Relaxed structures: In2AlN3

In In2AlN3, one Al atom in 6 (site 2 of 2) was replaced by Si, Ga or Ge. All runs used one cell of 36 atoms, in which the atoms and the lattice relaxed.

Si substituting for Al (site 2 of 2) in In2AlN3 (P3m1), 1 in 6, relaxed in r2SCAN (VASP):
{"group": "P31m", "cell": {"a": 5.872, "c": 16.729}, "sites": [["Al", "2b", "1/3", "2/3", 0.1521], ["Al", "3c", 0, 0.6621, 0.0088], ["In", "1a", 0, 0, 0.496], ["In", "1a", 0, 0, 0.8476], ["In", "2b", "1/3", "2/3", 0.4934], ["In", "2b", "1/3", "2/3", 0.8489], ["In", "3c", 0, 0.6656, 0.6714], ["In", "3c", 0, 0.6708, 0.3172], ["N", "1a", 0, 0, 0.0452], ["N", "1a", 0, 0, 0.3661], ["N", "1a", 0, 0, 0.7199], ["N", "2b", "1/3", "2/3", 0.0413], ["N", "2b", "1/3", "2/3", 0.3618], ["N", "2b", "1/3", "2/3", 0.7211], ["N", "3c", 0, 0.6649, 0.5424], ["N", "3c", 0, 0.6682, 0.8988], ["N", "3c", 0, 0.6933, 0.1808], ["Si", "1a", 0, 0, 0.1501]]}

Si substituting for Al (site 2 of 2) in In2AlN3 (P3m1), 1 in 6, relaxed in PBEsol (VASP):
{"group": "P31m", "cell": {"a": 5.865, "c": 16.673}, "sites": [["Al", "2b", "1/3", "2/3", 0.153], ["Al", "3c", 0, 0.6623, 0.0092], ["In", "1a", 0, 0, 0.4959], ["In", "1a", 0, 0, 0.8473], ["In", "2b", "1/3", "2/3", 0.4934], ["In", "2b", "1/3", "2/3", 0.8486], ["In", "3c", 0, 0.6656, 0.6712], ["In", "3c", 0, 0.6708, 0.3173], ["N", "1a", 0, 0, 0.0451], ["N", "1a", 0, 0, 0.3662], ["N", "1a", 0, 0, 0.7195], ["N", "2b", "1/3", "2/3", 0.0414], ["N", "2b", "1/3", "2/3", 0.3618], ["N", "2b", "1/3", "2/3", 0.7207], ["N", "3c", 0, 0.6649, 0.5422], ["N", "3c", 0, 0.6682, 0.8982], ["N", "3c", 0, 0.6933, 0.1813], ["Si", "1a", 0, 0, 0.1508]]}

Ga substituting for Al (site 2 of 2) in In2AlN3 (P3m1), 1 in 6, relaxed in r2SCAN (VASP):
{"group": "P31m", "cell": {"a": 5.893, "c": 16.648}, "sites": [["Al", "2b", "1/3", "2/3", 0.1529], ["Al", "3c", 0, 0.6649, 0.0083], ["Ga", "1a", 0, 0, 0.1534], ["In", "1a", 0, 0, 0.4936], ["In", "1a", 0, 0, 0.8496], ["In", "2b", "1/3", "2/3", 0.4948], ["In", "2b", "1/3", "2/3", 0.8487], ["In", "3c", 0, 0.6653, 0.3168], ["In", "3c", 0, 0.6673, 0.6717], ["N", "1a", 0, 0, 0.0375], ["N", "1a", 0, 0, 0.3636], ["N", "1a", 0, 0, 0.7199], ["N", "2b", "1/3", "2/3", 0.0401], ["N", "2b", "1/3", "2/3", 0.3652], ["N", "2b", "1/3", "2/3", 0.7191], ["N", "3c", 0, 0.6558, 0.1851], ["N", "3c", 0, 0.6659, 0.8963], ["N", "3c", 0, 0.6675, 0.542]]}

Ga substituting for Al (site 2 of 2) in In2AlN3 (P3m1), 1 in 6, relaxed in PBEsol (VASP):
{"group": "P31m", "cell": {"a": 5.883, "c": 16.611}, "sites": [["Al", "2b", "1/3", "2/3", 0.1535], ["Al", "3c", 0, 0.6651, 0.0086], ["Ga", "1a", 0, 0, 0.1538], ["In", "1a", 0, 0, 0.4937], ["In", "1a", 0, 0, 0.8491], ["In", "2b", "1/3", "2/3", 0.4947], ["In", "2b", "1/3", "2/3", 0.8484], ["In", "3c", 0, 0.6655, 0.317], ["In", "3c", 0, 0.6672, 0.6715], ["N", "1a", 0, 0, 0.0377], ["N", "1a", 0, 0, 0.3639], ["N", "1a", 0, 0, 0.7195], ["N", "2b", "1/3", "2/3", 0.0401], ["N", "2b", "1/3", "2/3", 0.3652], ["N", "2b", "1/3", "2/3", 0.7189], ["N", "3c", 0, 0.6573, 0.1854], ["N", "3c", 0, 0.666, 0.8959], ["N", "3c", 0, 0.6673, 0.5419]]}

Ge substituting for Al (site 2 of 2) in In2AlN3 (P3m1), 1 in 6, relaxed in r2SCAN (VASP):
{"group": "P31m", "cell": {"a": 5.896, "c": 16.744}, "sites": [["Al", "2b", "1/3", "2/3", 0.152], ["Al", "3c", 0, 0.6602, 0.0073], ["Ge", "1a", 0, 0, 0.153], ["In", "1a", 0, 0, 0.4952], ["In", "1a", 0, 0, 0.8477], ["In", "2b", "1/3", "2/3", 0.4948], ["In", "2b", "1/3", "2/3", 0.8477], ["In", "3c", 0, 0.6666, 0.6713], ["In", "3c", 0, 0.6673, 0.3187], ["N", "1a", 0, 0, 0.0409], ["N", "1a", 0, 0, 0.3647], ["N", "1a", 0, 0, 0.7199], ["N", "2b", "1/3", "2/3", 0.0404], ["N", "2b", "1/3", "2/3", 0.3642], ["N", "2b", "1/3", "2/3", 0.7199], ["N", "3c", 0, 0.6665, 0.5424], ["N", "3c", 0, 0.667, 0.8972], ["N", "3c", 0, 0.6675, 0.1834]]}
